Relaxed structures: CaPt7Sb2P2

One point defect at a time was put into CaPt7Sb2P2: P vacancy; Sb vacancy; Sb-on-Pt antisite (6-fold site). The perfect cell has 24 atoms. Its lattice was held, and the atoms relaxed.

CaPt7Sb2P2 (I4/mmm), relaxed in r2SCAN:
{"group": "I4/mmm", "cell": {"a": 3.926, "c": 29.387}, "sites": [["Ca", "2a", 0, 0, 0], ["P", "4e", 0, 0, 0.3815], ["Pt", "2b", 0, 0, 0.5], ["Pt", "4e", 0, 0, 0.3032], ["Pt", "8g", 0, 0.5, 0.0756], ["Sb", "4e", 0, 0, 0.2112]]}

CaPt7Sb2P2 (I4/mmm), relaxed in PBEsol:
{"group": "I4/mmm", "cell": {"a": 3.901, "c": 29.237}, "sites": [["Ca", "2a", 0, 0, 0], ["P", "4e", 0, 0, 0.3816], ["Pt", "2b", 0, 0, 0.5], ["Pt", "4e", 0, 0, 0.3033], ["Pt", "8g", 0, 0.5, 0.0749], ["Sb", "4e", 0, 0, 0.2111]]}

A neutral P vacancy in CaPt7Sb2P2 (I4/mmm), 24-atom cell, relaxed in r2SCAN:
23
Lattice="-3.9264 3.9264 0 -3.9264 -3.9264 0 1.9632 1.9632 14.6936" pbc="T T T"
Pt -1.963 1.963 0.027
Pt -3.924 -1.962 2.207
Pt -5.888 0.003 2.207
Pt -1.964 -0.003 2.207
Pt -3.929 1.962 2.207
P -1.963 -1.963 3.484
P -1.963 1.963 3.482
Pt -1.963 -1.963 5.825
Pt -1.963 1.963 5.819
Sb 0 0 6.192
Sb -3.926 0 6.311
Sb -1.963 -1.963 8.545
Sb -1.963 1.963 8.543
Pt 0 0 8.802
Pt -3.926 0 9.006
P -3.926 0 11.348
Pt -1.892 0 12.424
Pt 0 1.892 12.424
Pt -3.926 2.035 12.424
Pt -2.035 3.926 12.424
Ca -1.963 -1.963 14.629
Pt 0 0 14.639
Ca -1.963 1.963 14.628

A neutral P vacancy in CaPt7Sb2P2 (I4/mmm), 24-atom cell, relaxed in PBEsol:
23
Lattice="-3.9013 3.9013 0 -3.9013 -3.9013 0 1.9507 1.9507 14.6184" pbc="T T T"
Pt -3.899 -1.95 2.172
Pt -5.851 0.002 2.172
Pt -1.951 -0.002 2.172
Pt -3.903 1.95 2.172
P -1.951 -1.951 3.463
P -1.951 1.951 3.46
Pt -1.951 -1.951 5.792
Pt -1.951 1.951 5.787
Sb 0 0 6.191
Sb -3.901 0 6.278
Sb -1.951 -1.951 8.512
Sb -1.951 1.951 8.51
Pt 0 0 8.811
Pt -3.901 0 8.968
P -3.901 0 11.287
Pt -1.878 0 12.369
Pt 0 1.878 12.369
Pt -3.901 2.023 12.369
Pt -2.023 3.901 12.369
Ca -1.951 -1.951 14.554
Pt -3.901 0 14.609
Pt 0 0 14.565
Ca -1.951 1.951 14.553

A neutral Sb vacancy in CaPt7Sb2P2 (I4/mmm), 24-atom cell, relaxed in r2SCAN:
23
Lattice="-3.9264 3.9264 0 -3.9264 -3.9264 0 1.9632 1.9632 14.6936" pbc="T T T"
Pt -1.963 -1.963 0.013
Ca -3.926 0 0.02
Ca 0 0 0.016
Pt -1.963 1.963 -0.001
Pt -3.926 -1.965 2.248
Pt -5.891 0.001 2.248
Pt -1.962 -0.001 2.248
Pt -3.927 1.965 2.248
P -1.963 -1.963 3.522
P -1.963 1.963 3.517
Pt -1.963 -1.963 5.768
Pt -1.963 1.963 5.765
Sb -3.926 0 6.18
Sb -1.963 -1.963 8.4
Sb -1.963 1.963 8.398
Pt -3.926 0 8.913
Pt 0 0 8.949
P -3.926 0 11.216
P 0 0 11.197
Pt -1.961 0 12.466
Pt -3.927 1.966 12.466
Pt 0 1.961 12.466
Pt -1.966 3.927 12.466

A neutral Sb vacancy in CaPt7Sb2P2 (I4/mmm), 24-atom cell, relaxed in PBEsol:
23
Lattice="-3.9013 3.9013 0 -3.9013 -3.9013 0 1.9507 1.9507 14.6184" pbc="T T T"
Pt -1.951 -1.951 0.013
Ca -3.901 0 0.018
Ca 0 0 0.015
Pt -1.951 1.951 -0.001
Pt -3.901 -1.952 2.215
Pt -5.853 0 2.215
Pt -1.95 0 2.215
Pt -3.902 1.952 2.215
P -1.951 -1.951 3.5
P -1.951 1.951 3.496
Pt -1.951 -1.951 5.739
Pt -1.951 1.951 5.737
Sb -3.901 0 6.145
Sb -1.951 -1.951 8.362
Sb -1.951 1.951 8.362
Pt -3.901 0 8.874
Pt 0 0 8.897
P 0 0 11.141
P -3.901 0 11.161
Pt -1.948 0 12.422
Pt 0 1.948 12.422
Pt -3.901 1.953 12.422
Pt -1.953 3.901 12.422

A neutral Sb-on-Pt antisite (6-fold site) in CaPt7Sb2P2 (I4/mmm), 24-atom cell, relaxed in r2SCAN:
24
Lattice="-3.9264 3.9264 0 -3.9264 -3.9264 0 1.9632 1.9632 14.6936" pbc="T T T"
Pt -1.963 -1.963 0.025
Ca -3.926 0 0.036
Ca 0 0 0.037
Pt -1.963 1.963 0.025
Pt -3.926 -1.96 2.219
Pt -5.887 0 2.219
Pt -1.966 0 2.219
Pt -3.927 1.96 2.219
P -1.963 -1.963 3.473
P -1.963 1.963 3.473
Pt -1.963 -1.963 5.765
Pt -1.963 1.963 5.764
Sb 0 0 5.9
Sb -3.926 0 6.179
Sb -1.963 -1.963 8.422
Sb -1.963 1.963 8.424
Pt -3.926 0 8.884
Sb 0 0 8.906
P -3.926 0 11.181
P 0 0 11.455
Pt -1.997 0.003 12.527
Pt -3.924 1.93 12.527
Pt -0.003 1.997 12.527
Pt -1.93 3.924 12.527

A neutral Sb-on-Pt antisite (6-fold site) in CaPt7Sb2P2 (I4/mmm), 24-atom cell, relaxed in PBEsol:
24
Lattice="-3.9013 3.9013 0 -3.9013 -3.9013 0 1.9507 1.9507 14.6184" pbc="T T T"
Pt -1.951 -1.951 0.026
Ca -3.901 0 0.037
Ca 0 0 0.037
Pt -1.951 1.951 0.027
Pt -3.901 -1.948 2.189
Pt -5.849 0 2.189
Pt -1.953 0 2.189
Pt -3.902 1.948 2.189
P -1.951 -1.951 3.453
P -1.951 1.951 3.453
Pt -1.951 -1.951 5.733
Pt -1.951 1.951 5.733
Sb 0 0 5.85
Sb -3.901 0 6.143
Sb -1.951 -1.951 8.375
Sb -1.951 1.951 8.377
Pt -3.901 0 8.842
Sb 0 0 8.873
P -3.901 0 11.129
P 0 0 11.399
Pt -1.983 0.002 12.485
Pt -3.899 1.918 12.485
Pt -0.002 1.983 12.485
Pt -1.918 3.899 12.485
